Relaxed structures: Ga2SiTe

Biaxial strain was applied to Ga2SiTe in the (0001) plane. Positive strain is tensile. Indices refer to the conventional cell of the ordered crystal (P3m1). The atoms and the rest of the lattice relaxed, so that the only stress is the imposed one.

Ga2SiTe (P3m1), relaxed in PBE+D3(BJ) (GPAW):
{"group": "P3m1", "cell": {"a": 4.15, "c": 6.927}, "sites": [["Ga", "1a", 0, 0, 0.5473], ["Ga", "1c", "2/3", "1/3", 0.9462], ["Si", "1a", 0, 0, 0.8954], ["Te", "1c", "2/3", "1/3", 0.359]]}

Ga2SiTe (P3m1), -1% biaxial strain in the (0001) plane, relaxed in PBE+D3(BJ) (GPAW):
{"group": "P3m1", "cell": {"a": 4.108, "c": 6.95}, "sites": [["Ga", "1a", 0, 0, 0.5481], ["Ga", "1c", "2/3", "1/3", 0.9472], ["Si", "1a", 0, 0, 0.8945], ["Te", "1c", "2/3", "1/3", 0.3582]]}

Ga2SiTe (P3m1), +1% biaxial strain in the (0001) plane, relaxed in PBE+D3(BJ) (GPAW):
{"group": "P3m1", "cell": {"a": 4.191, "c": 6.904}, "sites": [["Ga", "1a", 0, 0, 0.5465], ["Ga", "1c", "2/3", "1/3", 0.9455], ["Si", "1a", 0, 0, 0.8962], ["Te", "1c", "2/3", "1/3", 0.3598]]}

Ga2SiTe (P3m1), +2% biaxial strain in the (0001) plane, relaxed in PBE+D3(BJ) (GPAW):
{"group": "P3m1", "cell": {"a": 4.233, "c": 6.883}, "sites": [["Ga", "1a", 0, 0, 0.5456], ["Ga", "1c", "2/3", "1/3", 0.945], ["Si", "1a", 0, 0, 0.8968], ["Te", "1c", "2/3", "1/3", 0.3606]]}

Ga2SiTe (P3m1), +2% biaxial strain in the (0001) plane, other dimensions held, relaxed in PBE+D3(BJ) (GPAW):
{"group": "P3m1", "cell": {"a": 4.233, "c": 6.927}, "sites": [["Ga", "1a", 0, 0, 0.546], ["Ga", "1c", "2/3", "1/3", 0.9452], ["Si", "1a", 0, 0, 0.896], ["Te", "1c", "2/3", "1/3", 0.3608]]}
